Relaxed structures: SiGe

A uniaxial stress strained SiGe along [0001]. Positive strain is tensile. Indices refer to the conventional cell of the ordered crystal (P3m1). On the cubic axes of the simpler crystal in which Si and Ge aren't told apart, [0001] is of the type <111>. The atoms and the rest of the lattice relaxed, so that the only stress is the imposed one.

SiGe (P3m1), -2% uniaxial strain along [0001], relaxed in PBEsol (GPAW):
{"group": "P3m1", "cell": {"a": 3.946, "c": 9.425}, "sites": [["Ge", "1b", "1/3", "2/3", 0.0068], ["Ge", "1b", "1/3", "2/3", 0.7492], ["Ge", "1c", "2/3", "1/3", 0.6622], ["Si", "1a", 0, 0, 0.0875], ["Si", "1a", 0, 0, 0.3346], ["Si", "1c", "2/3", "1/3", 0.4096]]}

SiGe (P3m1), -1% uniaxial strain along [0001], relaxed in PBEsol (GPAW):
{"group": "P3m1", "cell": {"a": 3.939, "c": 9.521}, "sites": [["Ge", "1b", "1/3", "2/3", 0.0062], ["Ge", "1b", "1/3", "2/3", 0.7497], ["Ge", "1c", "2/3", "1/3", 0.6617], ["Si", "1a", 0, 0, 0.0881], ["Si", "1a", 0, 0, 0.334], ["Si", "1c", "2/3", "1/3", 0.4103]]}

SiGe (P3m1), +1% uniaxial strain along [0001], relaxed in PBEsol (GPAW):
{"group": "P3m1", "cell": {"a": 3.925, "c": 9.713}, "sites": [["Ge", "1b", "1/3", "2/3", 0.0051], ["Ge", "1b", "1/3", "2/3", 0.7507], ["Ge", "1c", "2/3", "1/3", 0.6607], ["Si", "1a", 0, 0, 0.0891], ["Si", "1a", 0, 0, 0.3329], ["Si", "1c", "2/3", "1/3", 0.4114]]}

SiGe (P3m1), +2% uniaxial strain along [0001], relaxed in PBEsol (GPAW):
{"group": "P3m1", "cell": {"a": 3.919, "c": 9.81}, "sites": [["Ge", "1b", "1/3", "2/3", 0.0047], ["Ge", "1b", "1/3", "2/3", 0.7511], ["Ge", "1c", "2/3", "1/3", 0.6603], ["Si", "1a", 0, 0, 0.0896], ["Si", "1a", 0, 0, 0.3324], ["Si", "1c", "2/3", "1/3", 0.4119]]}

SiGe (P3m1), +2% uniaxial strain along [0001], other dimensions held, relaxed in PBEsol (GPAW):
{"group": "P3m1", "cell": {"a": 3.932, "c": 9.81}, "sites": [["Ge", "1b", "1/3", "2/3", 0.0049], ["Ge", "1b", "1/3", "2/3", 0.751], ["Ge", "1c", "2/3", "1/3", 0.6604], ["Si", "1a", 0, 0, 0.0895], ["Si", "1a", 0, 0, 0.3326], ["Si", "1c", "2/3", "1/3", 0.4117]]}
